Relaxed structures: TiSi

In TiSi, every Ti atom was replaced by Zr, Nb, Hf or Ta. Each began in the structure of TiSi, and the atoms and the lattice relaxed within its symmetry.

NbSi (Cmmm), unstable to distortion according to a learned potential, relaxed in LDA (VASP):
{"group": "Cmmm", "cell": {"a": 3.495, "b": 4.615, "c": 3.774}, "sites": [["Nb", "2b", 0, 0.5, 0], ["Si", "2d", 0, 0, 0.5]]}

HfSi (Cmmm), held on the lattice of TiSi, relaxed in LDA (VASP):
{"group": "Cmmm", "cell": {"a": 3.586, "b": 4.087, "c": 3.766}, "sites": [["Hf", "2b", 0, 0.5, 0], ["Si", "2d", 0, 0, 0.5]]}
